Relaxed structures: Mg6InAl

The amount of Ag in Mg6InAl was varied, by putting it in place of one Mg atom (next to 2 Al, 2 In and 8 Mg) in cells of 32, 16 and 8 atoms. In each cell the atoms and the lattice relaxed.

Mg6InAl (P4/mmm), relaxed in LDA (VASP):
{"group": "P4/mmm", "cell": {"a": 4.353, "c": 8.71}, "sites": [["Al", "1d", 0.5, 0.5, 0.5], ["In", "1c", 0.5, 0.5, 0], ["Mg", "1a", 0, 0, 0], ["Mg", "1b", 0, 0, 0.5], ["Mg", "4i", 0, 0.5, 0.2561]]}

Mg6InAl (P4/mmm), relaxed in TPSS (VASP):
{"group": "P4/mmm", "cell": {"a": 4.425, "c": 8.855}, "sites": [["Al", "1d", 0.5, 0.5, 0.5], ["In", "1c", 0.5, 0.5, 0], ["Mg", "1a", 0, 0, 0], ["Mg", "1b", 0, 0, 0.5], ["Mg", "4i", 0, 0.5, 0.2579]]}

Mg6InAl (P4/mmm), relaxed in HSEsol (our DFT code):
{"group": "P4/mmm", "cell": {"a": 4.405, "c": 8.818}, "sites": [["Al", "1d", 0.5, 0.5, 0.5], ["In", "1c", 0.5, 0.5, 0], ["Mg", "1a", 0, 0, 0], ["Mg", "1b", 0, 0, 0.5], ["Mg", "4i", 0, 0.5, 0.2569]]}

Mg6InAl (P4/mmm), relaxed in HSE06 (our DFT code):
{"group": "P4/mmm", "cell": {"a": 4.432, "c": 8.879}, "sites": [["Al", "1d", 0.5, 0.5, 0.5], ["In", "1c", 0.5, 0.5, 0], ["Mg", "1a", 0, 0, 0], ["Mg", "1b", 0, 0, 0.5], ["Mg", "4i", 0, 0.5, 0.2578]]}

Ag substituting for Mg (next to 2 Al, 2 In and 8 Mg) in Mg6InAl (P4/mmm), 4.17% Ag, relaxed in r2SCAN (our DFT code):
32
Lattice="0 8.7547 0 -8.8684 0 0 4.4342 4.3773 8.7389" pbc="T T T"
Mg 0 0.101 0.041
Mg 0 4.276 0.041
Mg -4.434 4.371 0.017
In -6.685 6.566 0.045
In -2.183 6.566 0.045
Mg -4.434 8.761 0.017
Mg -4.434 2.189 2.234
Mg -6.692 4.305 2.245
Mg -2.177 4.305 2.245
Mg -4.434 6.566 2.247
Mg -6.692 8.827 2.245
Mg -2.177 8.827 2.245
Ag 0 2.189 2.327
Mg 0 6.566 2.256
Mg 0 4.294 4.343
Mg -4.434 4.35 4.346
Al -6.669 6.566 4.33
Al -2.2 6.566 4.33
Mg -4.434 8.782 4.346
Mg 0 8.838 4.343
Al -2.216 10.943 4.382
Al 2.216 10.943 4.382
Mg -4.434 6.566 6.438
Mg 0 6.566 6.423
Mg -2.22 4.373 6.484
Mg 2.22 4.373 6.484
Mg -2.22 8.759 6.484
Mg 2.22 8.759 6.484
Mg -4.434 10.943 6.55
Mg 0 10.943 6.549
In -2.193 6.566 8.699
In 2.193 6.566 8.699

Ag substituting for Mg (next to 2 Al, 2 In and 8 Mg) in Mg6InAl (P4/mmm), 4.17% Ag, relaxed in PBEsol (our DFT code):
32
Lattice="0 8.7506 0 -8.8392 0 0 4.4196 4.3753 8.7244" pbc="T T T"
Mg -4.42 0.008 0.018
Mg 0 0.103 0.043
Mg 0 4.273 0.043
Mg -4.42 4.367 0.018
In -6.663 6.563 0.044
In -2.176 6.563 0.044
Mg -4.42 2.188 2.228
Mg -6.673 4.301 2.237
Mg -2.166 4.301 2.237
Mg -4.42 6.563 2.24
Mg 0 6.563 2.249
Mg -6.673 8.825 2.237
Mg -2.166 8.825 2.237
Ag 0 2.188 2.318
Mg -4.42 4.348 4.338
Mg 0 4.293 4.335
Al -6.646 6.563 4.323
Al -2.194 6.563 4.323
Mg -4.42 8.778 4.338
Mg 0 8.833 4.335
Al -2.198 10.938 4.366
Al 2.198 10.938 4.366
Mg -4.42 6.563 6.431
Mg 0 6.563 6.418
Mg -2.212 4.371 6.477
Mg 2.212 4.371 6.477
Mg -2.212 8.755 6.477
Mg 2.212 8.755 6.477
Mg -4.42 10.938 6.54
Mg 0 10.938 6.542
In -2.193 6.563 8.693
In 2.193 6.563 8.693

Ag substituting for Mg (next to 2 Al, 2 In and 8 Mg) in Mg6InAl (P4/mmm), 4.17% Ag, relaxed in HSEsol (our DFT code):
32
Lattice="0 8.7498 0 -8.8518 0 0 4.4259 4.3749 8.7139" pbc="T T T"
Mg -4.426 0.01 0.019
Mg 0 0.096 0.039
Mg 0 4.278 0.039
Mg -4.426 4.364 0.019
In -6.672 6.562 0.046
In -2.18 6.562 0.046
Mg -4.426 2.187 2.223
Mg -6.68 4.303 2.234
Mg -2.172 4.303 2.234
Mg -4.426 6.562 2.236
Mg 0 6.562 2.247
Mg -6.68 8.821 2.234
Mg -2.172 8.821 2.234
Ag 0 2.187 2.295
Mg -4.426 4.347 4.334
Mg 0 4.287 4.33
Al -6.657 6.562 4.317
Al -2.194 6.562 4.317
Mg -4.426 8.778 4.334
Mg 0 8.837 4.33
Al -2.21 10.937 4.369
Al 2.21 10.937 4.369
Mg -4.426 6.562 6.424
Mg 0 6.562 6.408
Mg -2.215 4.371 6.471
Mg 2.215 4.371 6.471
Mg -2.215 8.754 6.471
Mg 2.215 8.754 6.471
Mg -4.426 10.937 6.539
Mg 0 10.937 6.538
In -2.197 6.562 8.68
In 2.197 6.562 8.68

Ag substituting for Mg (next to 2 Al, 2 In and 8 Mg) in Mg6InAl (P4/mmm), 4.17% Ag, relaxed in HSE06 (our DFT code):
32
Lattice="0 8.8117 0 -8.9083 0 0 4.4541 4.4059 8.7773" pbc="T T T"
Mg -4.454 0.009 0.017
Mg 0 0.091 0.036
Mg 0 4.315 0.036
Mg -4.454 4.396 0.017
In -6.714 6.609 0.046
In -2.194 6.609 0.046
Mg -4.454 2.203 2.247
Ag 0 2.203 2.315
Mg -6.718 4.337 2.259
Mg -2.19 4.337 2.259
Mg -4.454 6.609 2.261
Mg 0 6.609 2.275
Mg -6.718 8.88 2.259
Mg -2.19 8.88 2.259
Al -6.697 6.609 4.349
Al -2.211 6.609 4.349
Mg 0 4.319 4.364
Mg -4.454 4.379 4.367
Mg -4.454 8.838 4.367
Mg 0 8.898 4.364
Al -2.23 11.015 4.406
Al 2.23 11.015 4.406
Mg 0 6.609 6.445
Mg -2.229 4.402 6.509
Mg 2.229 4.402 6.509
Mg -4.454 6.609 6.467
Mg -2.229 8.815 6.509
Mg 2.229 8.815 6.509
Mg -4.454 11.015 6.576
Mg 0 11.015 6.576
In -2.208 6.609 8.739
In 2.208 6.609 8.739

Ag substituting for Mg (next to 2 Al, 2 In and 8 Mg) in Mg6InAl (P4/mmm), 8.33% Ag, relaxed in r2SCAN (our DFT code):
16
Lattice="-4.3962 4.3371 0 4.3962 4.3371 0 0 -4.3371 -8.7705" pbc="T T T"
In -2.155 2.169 -8.757
In 2.155 2.169 -8.757
Mg 0 -4.242 -8.707
Mg 0 -0.096 -8.707
Mg -2.198 0 -6.521
Mg 2.198 0 -6.521
Mg 0 2.169 -6.516
Ag 0 -2.169 -6.437
Mg 0 -0.055 -4.439
Al -2.199 2.169 -4.422
Al 2.199 2.169 -4.422
Mg 0 4.392 -4.439
Mg 0 2.169 -2.293
Mg -2.198 4.337 -2.269
Mg 2.198 4.337 -2.269
Mg 0 6.506 -2.231

Ag substituting for Mg (next to 2 Al, 2 In and 8 Mg) in Mg6InAl (P4/mmm), 8.33% Ag, relaxed in PBEsol (our DFT code):
16
Lattice="-4.3844 4.3272 0 4.3844 4.3272 0 0 -4.3272 -8.7527" pbc="T T T"
Mg 0 -4.229 -8.686
Mg 0 -0.099 -8.686
In -2.154 2.164 -8.731
In 2.154 2.164 -8.731
Mg -2.192 0 -6.512
Mg 2.192 0 -6.512
Mg 0 2.164 -6.506
Ag 0 -2.164 -6.432
Mg 0 -0.057 -4.432
Al -2.201 2.164 -4.422
Al 2.201 2.164 -4.422
Mg 0 4.384 -4.432
Mg 0 2.164 -2.285
Mg -2.192 4.327 -2.259
Mg 2.192 4.327 -2.259
Mg 0 6.491 -2.219

Ag substituting for Mg (next to 2 Al, 2 In and 8 Mg) in Mg6InAl (P4/mmm), 8.33% Ag, relaxed in HSEsol (our DFT code):
16
Lattice="-4.3834 4.3329 0 4.3834 4.3329 0 0 -4.3329 -8.7496" pbc="T T T"
Mg 0 -4.25 -8.688
Mg 0 -0.083 -8.688
In -2.162 2.166 -8.728
In 2.162 2.166 -8.728
Mg -2.192 0 -6.509
Mg 2.192 0 -6.509
Mg 0 2.166 -6.503
Ag 0 -2.166 -6.448
Mg 0 -0.057 -4.429
Al -2.196 2.166 -4.413
Al 2.196 2.166 -4.413
Mg 0 4.39 -4.429
Mg 0 2.166 -2.275
Mg -2.192 4.333 -2.257
Mg 2.192 4.333 -2.257
Mg 0 6.499 -2.223

Ag substituting for Mg (next to 2 Al, 2 In and 8 Mg) in Mg6InAl (P4/mmm), 8.33% Ag, relaxed in HSE06 (our DFT code):
16
Lattice="-4.4147 4.364 0 4.4147 4.364 0 0 -4.364 -8.8198" pbc="T T T"
Mg 0 -4.284 -8.762
Mg 0 -0.08 -8.762
In -2.171 2.182 -8.805
In 2.171 2.182 -8.805
Mg -2.207 0 -6.553
Mg 2.207 0 -6.553
Ag 0 -2.182 -6.492
Mg 0 2.182 -6.545
Mg 0 -0.054 -4.459
Mg 0 4.418 -4.459
Al -2.202 2.182 -4.442
Al 2.202 2.182 -4.442
Mg 0 2.182 -2.297
Mg -2.207 4.364 -2.284
Mg 2.207 4.364 -2.284
Mg 0 6.546 -2.255

Ag substituting for Mg (next to 2 Al, 2 In and 8 Mg) in Mg6InAl (P4/mmm), 16.7% Ag, relaxed in r2SCAN (our DFT code):
8
Lattice="4.3683 0 0 0 4.2888 0 0 0 8.7031" pbc="T T T"
In 2.184 2.144 0.018
Mg 0 0 0.118
Mg 2.184 0 2.227
Ag 0 2.144 2.312
Mg 0 0 4.25
Al 2.184 2.144 4.288
Mg 2.184 0 6.437
Mg 0 2.144 6.458

Ag substituting for Mg (next to 2 Al, 2 In and 8 Mg) in Mg6InAl (P4/mmm), 16.7% Ag, relaxed in PBEsol (our DFT code):
8
Lattice="4.3526 0 0 0 4.2784 0 0 0 8.6767" pbc="T T T"
In 2.176 2.139 0.033
Mg 0 0 0.125
Mg 2.176 0 2.216
Ag 0 2.139 2.299
Mg 0 0 4.234
Al 2.176 2.139 4.259
Mg 2.176 0 6.422
Mg 0 2.139 6.442

Ag substituting for Mg (next to 2 Al, 2 In and 8 Mg) in Mg6InAl (P4/mmm), 16.7% Ag, relaxed in LDA (VASP):
8
Lattice="4.2978 0 0 0 4.2278 0 0 0 8.5669" pbc="T T T"
In 2.149 2.114 0.033
Mg 0 0 0.128
Mg 2.149 0 2.181
Ag 0 2.114 2.266
Mg 0 0 4.176
Al 2.149 2.114 4.201
Mg 2.149 0 6.347
Mg 0 2.114 6.368

Ag substituting for Mg (next to 2 Al, 2 In and 8 Mg) in Mg6InAl (P4/mmm), 16.7% Ag, relaxed in TPSS (VASP):
8
Lattice="4.3768 0 0 0 4.3025 0 0 0 8.7306" pbc="T T T"
In 2.188 2.151 0.028
Mg 0 0 0.115
Mg 2.188 0 2.241
Ag 0 2.151 2.311
Mg 0 0 4.269
Al 2.188 2.151 4.301
Mg 2.188 0 6.454
Mg 0 2.151 6.473

Ag substituting for Mg (next to 2 Al, 2 In and 8 Mg) in Mg6InAl (P4/mmm), 16.7% Ag, relaxed in HSEsol (our DFT code):
8
Lattice="4.3565 0 0 0 4.2847 0 0 0 8.6727" pbc="T T T"
In 2.178 2.142 0.031
Mg 0 0 0.119
Mg 2.178 0 2.217
Ag 0 2.142 2.286
Mg 0 0 4.234
Al 2.178 2.142 4.269
Mg 2.178 0 6.422
Mg 0 2.142 6.44

Ag substituting for Mg (next to 2 Al, 2 In and 8 Mg) in Mg6InAl (P4/mmm), 16.7% Ag, relaxed in HSE06 (our DFT code):
8
Lattice="4.3936 0 0 0 4.3167 0 0 0 8.7518" pbc="T T T"
In 2.197 2.158 0.017
Mg 0 0 0.111
Mg 2.197 0 2.246
Ag 0 2.158 2.316
Mg 0 0 4.282
Al 2.197 2.158 4.324
Mg 2.197 0 6.469
Mg 0 2.158 6.491
